Relaxed structures: PtPd2In

In PtPd2In, every In atom was replaced by Al, Ga or Cd. Each began in the structure of PtPd2In, and the atoms and the lattice relaxed within its symmetry.

PtPd2In (P4/mmm), relaxed in r2SCAN-L (VASP):
{"group": "P4/mmm", "cell": {"a": 4.063, "c": 3.982}, "sites": [["In", "1c", 0.5, 0.5, 0], ["Pd", "2e", 0, 0.5, 0.5], ["Pt", "1a", 0, 0, 0]]}

PtPd2In (P4/mmm), relaxed in r2SCAN+SOC (our DFT code):
{"group": "P4/mmm", "cell": {"a": 4.037, "c": 3.934}, "sites": [["In", "1c", 0.5, 0.5, 0], ["Pd", "2e", 0, 0.5, 0.5], ["Pt", "1a", 0, 0, 0]]}

PtPd2In (P4/mmm), relaxed in HSE06 (our DFT code):
{"group": "P4/mmm", "cell": {"a": 4.045, "c": 3.919}, "sites": [["In", "1c", 0.5, 0.5, 0], ["Pd", "2e", 0, 0.5, 0.5], ["Pt", "1a", 0, 0, 0]]}

PtPd2In (P4/mmm), relaxed in rev-vdW-DF2 (CP2K):
{"group": "P4/mmm", "cell": {"a": 4.059, "c": 3.961}, "sites": [["In", "1c", 0.5, 0.5, 0], ["Pd", "2e", 0, 0.5, 0.5], ["Pt", "1a", 0, 0, 0]]}

PtPd2Al (P4/mmm), unstable to distortion according to a learned potential, relaxed in r2SCAN-L (VASP):
{"group": "P4/mmm", "cell": {"a": 3.882, "c": 3.942}, "sites": [["Al", "1c", 0.5, 0.5, 0], ["Pd", "2e", 0, 0.5, 0.5], ["Pt", "1a", 0, 0, 0]]}

PtPd2Al (P4/mmm), unstable to distortion according to a learned potential, relaxed in r2SCAN+SOC (our DFT code):
{"group": "P4/mmm", "cell": {"a": 3.862, "c": 3.903}, "sites": [["Al", "1c", 0.5, 0.5, 0], ["Pd", "2e", 0, 0.5, 0.5], ["Pt", "1a", 0, 0, 0]]}

PtPd2Al (P4/mmm), unstable to distortion according to a learned potential, relaxed in HSE06 (our DFT code):
{"group": "P4/mmm", "cell": {"a": 3.883, "c": 3.851}, "sites": [["Al", "1c", 0.5, 0.5, 0], ["Pd", "2e", 0, 0.5, 0.5], ["Pt", "1a", 0, 0, 0]]}

PtPd2Al (P4/mmm), unstable to distortion according to a learned potential, relaxed in rev-vdW-DF2 (CP2K):
{"group": "P4/mmm", "cell": {"a": 3.879, "c": 3.926}, "sites": [["Al", "1c", 0.5, 0.5, 0], ["Pd", "2e", 0, 0.5, 0.5], ["Pt", "1a", 0, 0, 0]]}

PtPd2Ga (P4/mmm), unstable to distortion according to a learned potential, relaxed in r2SCAN-L (VASP):
{"group": "P4/mmm", "cell": {"a": 3.9, "c": 3.963}, "sites": [["Ga", "1c", 0.5, 0.5, 0], ["Pd", "2e", 0, 0.5, 0.5], ["Pt", "1a", 0, 0, 0]]}

PtPd2Ga (P4/mmm), unstable to distortion according to a learned potential, relaxed in r2SCAN+SOC (our DFT code):
{"group": "P4/mmm", "cell": {"a": 3.878, "c": 3.919}, "sites": [["Ga", "1c", 0.5, 0.5, 0], ["Pd", "2e", 0, 0.5, 0.5], ["Pt", "1a", 0, 0, 0]]}

PtPd2Ga (P4/mmm), unstable to distortion according to a learned potential, relaxed in HSE06 (our DFT code):
{"group": "P4/mmm", "cell": {"a": 3.911, "c": 3.851}, "sites": [["Ga", "1c", 0.5, 0.5, 0], ["Pd", "2e", 0, 0.5, 0.5], ["Pt", "1a", 0, 0, 0]]}

PtPd2Ga (P4/mmm), unstable to distortion according to a learned potential, relaxed in rev-vdW-DF2 (CP2K):
{"group": "P4/mmm", "cell": {"a": 3.903, "c": 3.935}, "sites": [["Ga", "1c", 0.5, 0.5, 0], ["Pd", "2e", 0, 0.5, 0.5], ["Pt", "1a", 0, 0, 0]]}

PtPd2Al (P4/mmm), held on the lattice of PtPd2In, relaxed in r2SCAN-L (VASP):
{"group": "P4/mmm", "cell": {"a": 4.063, "c": 3.982}, "sites": [["Al", "1c", 0.5, 0.5, 0], ["Pd", "2e", 0, 0.5, 0.5], ["Pt", "1a", 0, 0, 0]]}

PtPd2Al (P4/mmm), held on the lattice of PtPd2In, relaxed in r2SCAN+SOC (our DFT code):
{"group": "P4/mmm", "cell": {"a": 4.037, "c": 3.934}, "sites": [["Al", "1c", 0.5, 0.5, 0], ["Pd", "2e", 0, 0.5, 0.5], ["Pt", "1a", 0, 0, 0]]}

PtPd2Al (P4/mmm), held on the lattice of PtPd2In, relaxed in HSE06 (our DFT code):
{"group": "P4/mmm", "cell": {"a": 4.045, "c": 3.919}, "sites": [["Al", "1c", 0.5, 0.5, 0], ["Pd", "2e", 0, 0.5, 0.5], ["Pt", "1a", 0, 0, 0]]}

PtPd2Al (P4/mmm), held on the lattice of PtPd2In, relaxed in rev-vdW-DF2 (CP2K):
{"group": "P4/mmm", "cell": {"a": 4.059, "c": 3.961}, "sites": [["Al", "1c", 0.5, 0.5, 0], ["Pd", "2e", 0, 0.5, 0.5], ["Pt", "1a", 0, 0, 0]]}
